Relaxed structures: ZrNbV4

In ZrNbV4, every Zr atom was replaced by Ti, Hf or Ta. Each began in the structure of ZrNbV4, and the atoms and the lattice relaxed within its symmetry.

ZrNbV4 (F-43m), relaxed in rVV10 (VASP):
{"group": "F-43m", "cell": {"a": 7.283}, "sites": [["Nb", "4d", 0.25, 0.25, 0.75], ["V", "16e", 0.1251, 0.1251, 0.3749], ["Zr", "4a", 0, 0, 0]]}

ZrNbV4 (F-43m), relaxed in OFR2 (VASP):
{"group": "F-43m", "cell": {"a": 7.189}, "sites": [["Nb", "4c", 0.25, 0.25, 0.25], ["V", "16e", 0.1252, 0.1252, 0.6252], ["Zr", "4a", 0, 0, 0]]}

ZrNbV4 (F-43m), relaxed in r2SCAN+SOC (our DFT code):
{"group": "F-43m", "cell": {"a": 7.227}, "sites": [["Nb", "4c", 0.25, 0.25, 0.25], ["V", "16e", 0.1252, 0.1252, 0.6252], ["Zr", "4a", 0, 0, 0]]}

ZrNbV4 (F-43m), relaxed in HSE12s (our DFT code):
{"group": "F-43m", "cell": {"a": 7.176}, "sites": [["Nb", "4d", 0.25, 0.25, 0.75], ["V", "16e", 0.1258, 0.1258, 0.3742], ["Zr", "4a", 0, 0, 0]]}

ZrNbV4 (F-43m), relaxed in rev-vdW-DF2 (CP2K):
{"group": "F-43m", "cell": {"a": 7.201}, "sites": [["Nb", "4d", 0.25, 0.25, 0.75], ["V", "16e", 0.1252, 0.1252, 0.3748], ["Zr", "4a", 0, 0, 0]]}

TiNbV4 (F-43m), relaxed in HSE12s (our DFT code):
{"group": "F-43m", "cell": {"a": 7.041}, "sites": [["Nb", "4c", 0.25, 0.25, 0.25], ["Ti", "4a", 0, 0, 0], ["V", "16e", 0.1254, 0.1254, 0.6254]]}

HfNbV4 (F-43m), relaxed in PBEsol (our DFT code):
{"group": "F-43m", "cell": {"a": 7.139}, "sites": [["Hf", "4a", 0, 0, 0], ["Nb", "4d", 0.25, 0.25, 0.75], ["V", "16e", 0.1253, 0.1253, 0.3747]]}

HfNbV4 (F-43m), relaxed in r2SCAN+SOC (our DFT code):
{"group": "F-43m", "cell": {"a": 7.199}, "sites": [["Hf", "4a", 0, 0, 0], ["Nb", "4c", 0.25, 0.25, 0.25], ["V", "16e", 0.1253, 0.1253, 0.6253]]}

HfNbV4 (F-43m), relaxed in HSE06 (our DFT code):
{"group": "F-43m", "cell": {"a": 7.168}, "sites": [["Hf", "4a", 0, 0, 0], ["Nb", "4d", 0.25, 0.25, 0.75], ["V", "16e", 0.126, 0.126, 0.374]]}

HfNbV4 (F-43m), relaxed in HSE12s (our DFT code):
{"group": "F-43m", "cell": {"a": 7.161}, "sites": [["Hf", "4a", 0, 0, 0], ["Nb", "4d", 0.25, 0.25, 0.75], ["V", "16e", 0.1259, 0.1259, 0.3741]]}

TaNbV4 (F-43m), relaxed in rVV10 (VASP):
{"group": "F-43m", "cell": {"a": 7.176}, "sites": [["Nb", "4d", 0.25, 0.25, 0.75], ["Ta", "4a", 0, 0, 0], ["V", "16e", 0.1251, 0.1251, 0.3749]]}

TaNbV4 (F-43m), relaxed in r2SCAN+SOC (our DFT code):
{"group": "F-43m", "cell": {"a": 7.112}, "sites": [["Nb", "4d", 0.25, 0.25, 0.75], ["Ta", "4a", 0, 0, 0], ["V", "16e", 0.1251, 0.1251, 0.3749]]}

TaNbV4 (F-43m), relaxed in HSE06 (our DFT code):
{"group": "F-43m", "cell": {"a": 7.08}, "sites": [["Nb", "4c", 0.25, 0.25, 0.25], ["Ta", "4a", 0, 0, 0], ["V", "16e", 0.1251, 0.1251, 0.6251]]}

TaNbV4 (F-43m), relaxed in HSE12s (our DFT code):
{"group": "F-43m", "cell": {"a": 7.069}, "sites": [["Nb", "4c", 0.25, 0.25, 0.25], ["Ta", "4a", 0, 0, 0], ["V", "16e", 0.1251, 0.1251, 0.6251]]}

TaNbV4 (F-43m), relaxed in rev-vdW-DF2 (CP2K):
{"group": "F-43m", "cell": {"a": 7.1}, "sites": [["Nb", "4d", 0.25, 0.25, 0.75], ["Ta", "4a", 0, 0, 0], ["V", "16e", 0.1251, 0.1251, 0.3749]]}

TaNbV4 (F-43m), held on the lattice of ZrNbV4, relaxed in r2SCAN (our DFT code):
{"group": "F-43m", "cell": {"a": 7.226}, "sites": [["Nb", "4d", 0.25, 0.25, 0.75], ["Ta", "4a", 0, 0, 0], ["V", "16e", 0.1251, 0.1251, 0.3749]]}

TaNbV4 (F-43m), held on the lattice of ZrNbV4, relaxed in PBEsol (our DFT code):
{"group": "F-43m", "cell": {"a": 7.16}, "sites": [["Nb", "4c", 0.25, 0.25, 0.25], ["Ta", "4a", 0, 0, 0], ["V", "16e", 0.1251, 0.1251, 0.6251]]}

TaNbV4 (F-43m), held on the lattice of ZrNbV4, relaxed in r2SCAN+SOC (our DFT code):
{"group": "F-43m", "cell": {"a": 7.227}, "sites": [["Nb", "4c", 0.25, 0.25, 0.25], ["Ta", "4a", 0, 0, 0], ["V", "16e", 0.1251, 0.1251, 0.6251]]}

TaNbV4 (F-43m), held on the lattice of ZrNbV4, relaxed in HSE06 (our DFT code):
{"group": "F-43m", "cell": {"a": 7.184}, "sites": [["Nb", "4c", 0.25, 0.25, 0.25], ["Ta", "4a", 0, 0, 0], ["V", "16e", 0.1251, 0.1251, 0.6251]]}

TaNbV4 (F-43m), held on the lattice of ZrNbV4, relaxed in HSE12s (our DFT code):
{"group": "F-43m", "cell": {"a": 7.175}, "sites": [["Nb", "4c", 0.25, 0.25, 0.25], ["Ta", "4a", 0, 0, 0], ["V", "16e", 0.1252, 0.1252, 0.6252]]}
